Relaxed structures: Cd3HgTe4

In Cd3HgTe4, one Cd atom in 12 (site 2 of 2) was replaced by Al, Zn or Au. All runs used one cell of 32 atoms, in which the atoms and the lattice relaxed.

Cd3HgTe4 (Pmm2), relaxed in r2SCAN+D3(BJ):
{"group": "Pmm2", "cell": {"a": 4.613, "b": 9.22, "c": 6.518}, "sites": [["Cd", "1a", 0, 0, 0.0005], ["Cd", "2h", 0.5, 0.2498, 0.5001], ["Hg", "1b", 0, 0.5, 0], ["Te", "1c", 0.5, 0, 0.2497], ["Te", "1d", 0.5, 0.5, 0.2513], ["Te", "2g", 0, 0.2493, 0.7492]]}

Cd3HgTe4 (Pmm2), relaxed in r2SCANh:
{"group": "Pmm2", "cell": {"a": 4.631, "b": 9.255, "c": 6.543}, "sites": [["Cd", "1a", 0, 0, 0.0005], ["Cd", "2h", 0.5, 0.25, 0.5001], ["Hg", "1b", 0, 0.5, 0], ["Te", "1c", 0.5, 0, 0.25], ["Te", "1d", 0.5, 0.5, 0.2505], ["Te", "2g", 0, 0.2496, 0.7495]]}

Al substituting for Cd (site 2 of 2) in Cd3HgTe4 (Pmm2), 1 in 12, relaxed in r2SCAN:
32
Lattice="0 9.2477 6.572 0 -9.243 6.5652 9.3011 -0.0024 -6.5686" pbc="T T T"
Cd 6.975 -2.302 -3.286
Cd 7.021 2.291 -3.259
Te 6.95 -0.001 -1.604
Cd 0.043 -0.002 0.029
Cd 4.607 -0.002 0.029
Cd 9.285 0.041 -0.003
Hg 9.277 4.587 -0.021
Te 4.653 -2.32 1.644
Te 9.299 6.925 1.647
Te 4.681 -6.944 1.682
Te 0.147 2.319 1.742
Te 4.503 2.319 1.742
Te 9.271 2.302 1.686
Cd 2.325 -2.283 3.242
Cd 6.977 -2.299 3.283
Al 2.325 2.298 3.281
Cd 6.931 2.294 3.31
Cd 2.325 6.881 3.259
Te 2.325 4.464 4.821
Te 2.325 -4.607 4.874
Te 6.967 -4.627 4.905
Te 2.325 0.136 4.851
Te 6.985 4.618 4.909
Te 2.325 9.199 4.923
Te 7.002 0.001 4.964
Hg 0.026 -4.566 6.528
Hg 4.625 -4.566 6.528
Hg 4.675 4.589 6.548
Cd 4.667 0.043 6.566
Te 0.004 -2.274 8.215
Te 4.647 -2.274 8.215
Cd 2.325 2.287 9.852

Al substituting for Cd (site 2 of 2) in Cd3HgTe4 (Pmm2), 1 in 12, relaxed in PBEsol:
32
Lattice="0 9.1736 6.5002 0 -9.1713 6.497 9.1798 -0.0011 -6.4986" pbc="T T T"
Cd 6.885 -2.289 -3.25
Cd 6.923 2.281 -3.22
Te 6.904 -4.593 -1.634
Te 6.861 -0.001 -1.602
Cd 0.039 -0.005 0.018
Cd 4.551 -0.005 0.018
Cd 9.167 0.035 -0.015
Hg 9.152 4.546 -0.003
Te 4.59 -2.302 1.616
Te 4.62 -6.897 1.657
Te 0.118 2.296 1.702
Te 4.472 2.296 1.702
Te 9.15 2.275 1.659
Cd 2.295 -2.265 3.209
Cd 6.885 -2.288 3.249
Al 2.295 2.294 3.248
Cd 2.295 6.834 3.227
Cd 6.847 2.282 3.279
Te 2.295 -4.563 4.83
Te 2.295 0.113 4.798
Te 2.295 4.464 4.796
Te 6.866 -4.591 4.865
Te 6.909 0 4.896
Te 2.295 9.134 4.858
Hg 0.033 -4.544 6.494
Hg 4.557 -4.544 6.494
Cd 4.602 0.036 6.483
Hg 4.617 4.547 6.495
Te 0.005 -2.254 8.121
Te 4.585 -2.254 8.121
Te 0 6.872 8.117
Cd 2.295 2.28 9.749

Al substituting for Cd (site 2 of 2) in Cd3HgTe4 (Pmm2), 1 in 12, relaxed in HSE06:
32
Lattice="0 9.253 6.5725 0 -9.2485 6.5662 9.3028 -0.0023 -6.5693" pbc="T T T"
Cd 6.978 -2.307 -3.287
Cd 7.016 2.299 -3.256
Te 6.952 -0.001 -1.61
Cd 0.042 -0.005 0.027
Cd 4.609 -0.005 0.027
Cd 9.285 0.039 -0.003
Hg 9.278 4.588 -0.022
Te 4.652 -2.328 1.638
Te 4.68 -6.943 1.676
Te 0.147 2.321 1.743
Te 4.504 2.321 1.743
Te 9.274 2.308 1.679
Cd 2.326 -2.287 3.241
Cd 6.977 -2.305 3.283
Al 2.326 2.306 3.282
Cd 6.938 2.301 3.313
Cd 2.326 6.891 3.257
Te 2.326 0.14 4.846
Te 2.326 4.47 4.827
Te 2.326 -4.606 4.886
Te 6.964 -4.629 4.917
Te 6.991 4.622 4.92
Te 2.326 9.21 4.921
Te 7.002 0.001 4.959
Hg 0.029 -4.576 6.537
Hg 4.622 -4.576 6.537
Hg 4.676 4.59 6.547
Cd 4.669 0.042 6.566
Te 0.003 -2.282 8.213
Te 4.648 -2.282 8.213
Te -0.001 6.925 8.211
Cd 2.326 2.297 9.852

Zn substituting for Cd (site 2 of 2) in Cd3HgTe4 (Pmm2), 1 in 12, relaxed in r2SCAN:
32
Lattice="0 9.2366 6.5286 0 -9.2376 6.53 9.2425 0.0005 -6.5293" pbc="T T T"
Cd 6.934 -2.306 -3.265
Cd 6.974 2.313 -3.262
Te 6.953 -4.619 -1.623
Te 6.915 0.006 -1.617
Cd 0.022 0.019 0.029
Cd 4.599 0.019 0.029
Hg 4.593 4.59 0.039
Te 4.641 -6.935 1.646
Te 4.617 -2.324 1.62
Te 9.222 2.302 1.646
Te 0.124 2.301 1.728
Te 4.497 2.301 1.728
Cd 2.311 -6.929 3.265
Cd 2.311 -2.261 3.261
Cd 6.93 -2.307 3.264
Zn 2.311 2.309 3.265
Cd 6.889 2.312 3.267
Cd 2.311 6.891 3.261
Te 2.311 0.126 4.81
Te 2.311 4.498 4.797
Te 2.311 -4.597 4.879
Te 6.911 -4.62 4.906
Te 6.949 0.006 4.912
Te 2.311 9.219 4.891
Cd 0.021 0.022 6.495
Cd 4.6 0.022 6.495
Hg 0.024 4.59 6.49
Hg 4.597 4.59 6.49
Hg 0.028 -4.648 6.569
Te 0.004 6.913 8.149
Te 0.003 -2.287 8.153
Te 4.618 -2.287 8.153

Zn substituting for Cd (site 2 of 2) in Cd3HgTe4 (Pmm2), 1 in 12, relaxed in PBEsol:
32
Lattice="0 9.145 6.464 0 -9.1455 6.4646 9.1496 0.0002 -6.4643" pbc="T T T"
Cd 6.864 -2.282 -3.233
Cd 6.904 2.286 -3.231
Te 6.882 -4.574 -1.611
Te 6.846 0.005 -1.599
Cd 0.021 0.02 0.03
Cd 4.554 0.02 0.03
Hg 4.549 4.547 0.034
Te 4.594 -6.866 1.63
Te 4.571 -2.3 1.605
Te 9.13 2.279 1.63
Te 0.12 2.28 1.708
Te 4.455 2.28 1.708
Cd 6.86 -2.282 3.232
Cd 2.287 -2.238 3.229
Zn 2.287 2.286 3.233
Cd 6.821 2.285 3.233
Cd 2.287 6.824 3.23
Te 2.287 -4.552 4.829
Te 2.287 0.122 4.765
Te 2.287 4.457 4.752
Te 2.287 9.127 4.844
Te 6.842 -4.575 4.854
Te 6.878 0.005 4.865
Cd 0.021 0.02 6.432
Cd 4.554 0.02 6.432
Hg 0.022 4.546 6.427
Hg 4.553 4.546 6.427
Hg 0.025 -4.598 6.498
Te 0.003 -2.265 8.072
Te 4.572 -2.265 8.072
Te 0.004 6.845 8.069
Cd 2.287 2.283 9.696

Zn substituting for Cd (site 2 of 2) in Cd3HgTe4 (Pmm2), 1 in 12, relaxed in r2SCANh:
32
Lattice="0 9.2154 6.5134 0 -9.2166 6.5152 9.2216 0.0006 -6.5143" pbc="T T T"
Cd 6.918 -2.304 -3.258
Cd 6.957 2.308 -3.256
Te 6.936 -4.61 -1.616
Te 6.9 0.006 -1.615
Te 6.897 4.606 -1.616
Cd 0.021 0.019 0.028
Cd 4.59 0.019 0.028
Hg 4.585 4.581 0.037
Te 4.63 -6.917 1.641
Te 4.606 -2.319 1.616
Te 9.202 2.299 1.64
Te 0.121 2.299 1.72
Te 4.49 2.299 1.72
Cd 2.305 -6.911 3.257
Cd 2.305 -2.26 3.255
Cd 6.914 -2.304 3.257
Zn 2.305 2.306 3.257
Cd 6.875 2.308 3.258
Cd 2.305 6.874 3.254
Te 2.305 0.123 4.799
Te 2.305 4.49 4.793
Te 2.305 -4.587 4.873
Te 6.932 0.005 4.899
Te 2.305 9.198 4.878
Cd 0.021 0.02 6.48
Cd 4.59 0.02 6.48
Hg 0.024 4.582 6.478
Hg 4.587 4.582 6.478
Hg 0.026 -4.636 6.552
Te 0.003 -2.285 8.133
Te 4.608 -2.285 8.133
Te 0.004 6.896 8.129

Zn substituting for Cd (site 2 of 2) in Cd3HgTe4 (Pmm2), 1 in 12, relaxed in HSE06:
32
Lattice="0 9.2405 6.5323 0 -9.2412 6.5333 9.2462 0.0004 -6.5328" pbc="T T T"
Cd 6.936 -2.311 -3.267
Cd 6.973 2.314 -3.265
Te 6.952 -4.623 -1.619
Te 6.92 0.005 -1.621
Te 6.917 4.618 -1.619
Cd 0.02 0.019 0.026
Cd 4.603 0.019 0.026
Hg 4.6 4.598 0.032
Te 4.641 -6.933 1.643
Te 4.619 -2.326 1.62
Te 9.228 2.308 1.642
Te 0.114 2.309 1.718
Te 4.509 2.309 1.718
Cd 2.312 -6.929 3.266
Cd 2.312 -2.271 3.264
Cd 6.933 -2.312 3.266
Zn 2.312 2.314 3.267
Cd 6.896 2.313 3.268
Cd 2.312 6.892 3.265
Te 2.312 0.116 4.816
Te 2.312 4.508 4.818
Te 2.312 -4.602 4.891
Te 6.949 0.004 4.912
Te 2.312 9.224 4.892
Cd 0.02 0.019 6.501
Cd 4.603 0.019 6.501
Hg 0.021 4.596 6.5
Hg 4.602 4.596 6.5
Hg 0.023 -4.643 6.566
Te 0.003 -2.294 8.156
Te 4.62 -2.294 8.156
Te 0.004 6.915 8.152

Au substituting for Cd (site 2 of 2) in Cd3HgTe4 (Pmm2), 1 in 12, relaxed in r2SCAN:
32
Lattice="0 9.2399 6.5427 0 -9.2434 6.5477 9.2305 0.0018 -6.5452" pbc="T T T"
Te 2.308 0 -1.636
Te 6.925 0.013 -1.636
Te 6.933 4.624 -1.637
Hg 9.222 -4.69 0.034
Cd 4.615 0.027 0.013
Hg 4.624 4.552 0.032
Te 4.621 -6.929 1.632
Te 0.008 -2.3 1.642
Te 4.607 -2.3 1.642
Te 9.224 2.313 1.63
Te 0.079 2.294 1.699
Te 4.536 2.294 1.699
Cd 2.308 -6.924 3.274
Cd 6.95 -6.921 3.258
Cd 2.308 -2.277 3.305
Cd 6.928 -2.306 3.272
Au 2.308 2.295 3.277
Cd 6.895 2.321 3.256
Cd 2.308 6.911 3.279
Cd 6.917 6.936 3.269
Te 2.308 4.54 4.824
Te 2.308 -4.616 4.915
Te 6.921 0.011 4.91
Te 2.308 0.07 4.867
Te 6.912 4.623 4.908
Cd 0.029 -0.002 6.525
Cd 4.586 -0.002 6.525
Hg 0.062 4.633 6.518
Hg 4.554 4.633 6.518
Cd 0 -9.217 6.561
Te 0.004 -2.317 8.173
Te 4.611 -2.317 8.173

Au substituting for Cd (site 2 of 2) in Cd3HgTe4 (Pmm2), 1 in 12, relaxed in PBEsol:
32
Lattice="0 9.1457 6.4708 0 -9.1491 6.4756 9.1415 0.0017 -6.4732" pbc="T T T"
Cd 6.852 -2.28 -3.237
Te 2.285 0.001 -1.613
Te 6.86 0.013 -1.616
Te 6.866 4.575 -1.622
Cd 9.139 -9.119 0.018
Hg 9.13 -4.635 0.031
Cd 4.574 0.029 0.016
Hg 4.582 4.512 0.029
Te 0.009 -2.276 1.624
Te 4.562 -2.276 1.624
Te 9.139 2.29 1.609
Te 0.08 2.274 1.684
Te 4.491 2.274 1.684
Cd 2.285 -6.856 3.238
Cd 6.88 -6.855 3.217
Cd 6.86 -2.282 3.236
Au 2.285 2.269 3.24
Cd 6.833 2.293 3.214
Cd 2.285 -2.259 3.271
Cd 2.285 6.842 3.25
Te 2.285 0.07 4.811
Te 2.285 4.49 4.769
Te 2.285 -4.572 4.864
Te 6.853 0.011 4.857
Te 6.846 4.573 4.851
Hg 0.055 4.588 6.444
Hg 4.515 4.588 6.444
Cd 0.03 -0.004 6.455
Cd 4.541 -0.004 6.455
Te 0.005 -2.294 8.086
Te 4.566 -2.294 8.086
Te 4.574 2.289 8.082

Au substituting for Cd (site 2 of 2) in Cd3HgTe4 (Pmm2), 1 in 12, relaxed in r2SCAN+D3(BJ):
32
Lattice="0 9.184 6.4946 0 -9.1864 6.4981 9.1855 0.0012 -6.4963" pbc="T T T"
Cd 6.884 -2.291 -3.249
Te 2.296 0 -1.621
Te 6.89 0.013 -1.623
Te 6.899 4.595 -1.623
Hg 9.176 -4.66 0.035
Cd 4.593 0.026 0.015
Hg 4.602 4.526 0.033
Te 0.008 -2.286 1.631
Te 4.584 -2.286 1.631
Te 9.182 2.301 1.616
Te 0.074 2.28 1.69
Te 4.518 2.28 1.69
Cd 2.296 -6.883 3.248
Cd 6.911 -6.878 3.23
Cd 6.894 -2.292 3.247
Cd 6.868 2.307 3.228
Cd 2.296 -2.268 3.282
Au 2.296 2.276 3.25
Cd 2.296 6.872 3.255
Te 2.296 0.066 4.832
Te 2.296 4.512 4.785
Te 2.296 -4.59 4.883
Te 6.889 0.012 4.873
Te 6.879 4.594 4.873
Cd -0.001 -9.16 6.513
Cd 0.027 0 6.475
Cd 4.566 0 6.475
Hg 0.061 4.608 6.465
Hg 4.531 4.608 6.465
Te 0.004 -2.301 8.113
Te 4.589 -2.301 8.113
Te 4.596 2.3 8.112

Au substituting for Cd (site 2 of 2) in Cd3HgTe4 (Pmm2), 1 in 12, relaxed in HSE06:
32
Lattice="0 9.2556 6.5609 0 -9.259 6.5658 9.194 0.0017 -6.5634" pbc="T T T"
Cd 6.936 2.323 -3.289
Te 6.901 0.007 -1.646
Te 6.909 4.628 -1.639
Hg 9.191 -4.691 0.032
Cd 4.596 0.026 0.014
Hg 4.6 4.566 0.03
Te 4.611 -6.941 1.633
Te 0.007 -2.307 1.639
Te 4.59 -2.307 1.639
Te 9.18 2.316 1.63
Te 0.088 2.306 1.684
Te 4.509 2.306 1.684
Cd 2.298 -6.935 3.286
Cd 2.298 -2.27 3.321
Cd 6.901 -2.316 3.283
Au 2.298 2.331 3.297
Cd 6.854 2.322 3.274
Cd 2.298 6.912 3.297
Cd 6.89 6.941 3.28
Te 2.298 -4.621 4.92
Te 6.89 0.006 4.917
Te 2.298 0.079 4.869
Te 2.298 4.555 4.857
Te 6.882 4.626 4.925
Cd 0.036 -0.007 6.547
Cd 4.561 -0.007 6.547
Cd 0.001 -9.233 6.579
Hg 0.054 4.638 6.557
Hg 4.543 4.638 6.557
Te 0.005 -2.329 8.189
Te 4.592 -2.329 8.189
Te 2.298 -0.005 11.474
